Relaxed structures: YGa3

In YGa3, every Ga atom was replaced by Zn, Ge or Pd. Each began in the structure of YGa3, and the atoms and the lattice relaxed within its symmetry.

YGa3 (Pm-3m), relaxed in TM (VASP):
{"group": "Pm-3m", "cell": {"a": 4.193}, "sites": [["Ga", "3c", 0, 0.5, 0.5], ["Y", "1a", 0, 0, 0]]}

YZn3 (Pm-3m), unstable to distortion according to a learned potential, relaxed in PBEsol (our DFT code):
{"group": "Pm-3m", "cell": {"a": 4.19}, "sites": [["Y", "1a", 0, 0, 0], ["Zn", "3c", 0, 0.5, 0.5]]}

YZn3 (Pm-3m), unstable to distortion according to a learned potential, relaxed in LDA (GPAW):
{"group": "Pm-3m", "cell": {"a": 4.128}, "sites": [["Y", "1a", 0, 0, 0], ["Zn", "3c", 0, 0.5, 0.5]]}

YZn3 (Pm-3m), unstable to distortion according to a learned potential, relaxed in TM (VASP):
{"group": "Pm-3m", "cell": {"a": 4.202}, "sites": [["Y", "1a", 0, 0, 0], ["Zn", "3c", 0, 0.5, 0.5]]}

YGe3 (Pm-3m), relaxed in LDA (GPAW):
{"group": "Pm-3m", "cell": {"a": 4.214}, "sites": [["Ge", "3c", 0, 0.5, 0.5], ["Y", "1a", 0, 0, 0]]}

YGe3 (Pm-3m), relaxed in r2SCAN (our DFT code):
{"group": "Pm-3m", "cell": {"a": 4.303}, "sites": [["Ge", "3c", 0, 0.5, 0.5], ["Y", "1a", 0, 0, 0]]}

YGe3 (Pm-3m), relaxed in TM (VASP):
{"group": "Pm-3m", "cell": {"a": 4.235}, "sites": [["Ge", "3c", 0, 0.5, 0.5], ["Y", "1a", 0, 0, 0]]}

YGe3 (Pm-3m), relaxed in HSE06 (our DFT code):
{"group": "Pm-3m", "cell": {"a": 4.3}, "sites": [["Ge", "3c", 0, 0.5, 0.5], ["Y", "1a", 0, 0, 0]]}

YPd3 (Pm-3m), relaxed in TM (VASP):
{"group": "Pm-3m", "cell": {"a": 4.078}, "sites": [["Pd", "3c", 0, 0.5, 0.5], ["Y", "1a", 0, 0, 0]]}

YPd3 (Pm-3m), relaxed in HSE06 (our DFT code):
{"group": "Pm-3m", "cell": {"a": 4.097}, "sites": [["Pd", "3c", 0, 0.5, 0.5], ["Y", "1a", 0, 0, 0]]}
